Crystal record: WHf2ReSe8 (Pmm2)

WHf2ReSe8 was modelled from WMo2ReSe8 (Pmm2; itself made from WSe2 by substitution) by replacing Mo by Hf.

Method
Structure relaxed by PBE+D3(BJ) in the program VASP. Also run on that structure: r2SCAN+rVV10 (VASP).

Computing times, on virtual CPUs of a shared server
Method | k-points | One run
PBE+D3(BJ) (VASP) | 11×3×6 | 2.9 min on 4 CPUs
r2SCAN+rVV10 (VASP) | 11×3×6 | 4.4 min on 8 CPUs
One run is the wall time to compute the 12-atom cell from scratch, at fixed geometry with those k-points, plus any analysis of its bands, orbitals and charges, which differs between methods.

The density of states is a broadened average over interpolated bands, and can be 20% or more from the value at the Fermi level itself.

Structure
Orthorhombic, Pmm2 (No. 25), with a = 3.404 Å, b = 12.628 Å, c = 5.986 Å
Se 2g (0, 0.3708, 0.325), 2h (1/2, 0.1285, 0.179), 2h (1/2, 0.3615, 0.845), 2g (0, 0.1360, 0.650)
Hf 1b (0, 1/2, 0.685), 1c (1/2, 0, 0.821)
W 1d (1/2, 1/2, 0.160)
Re 1a (0, 0, 0.335)

Properties
Property | PBE+D3(BJ) | r2SCAN+rVV10
Formation energy (eV/atom) | −0.749 | n/a
Volume per atom (Å³) | 21.44 | n/a
Density of states within 0.4 eV of E_F (states/eV per atom) | 0.43 | 0.37

It has no band gap in PBE+D3(BJ), and the states at the Fermi level are mainly Se p, W d and Hf d.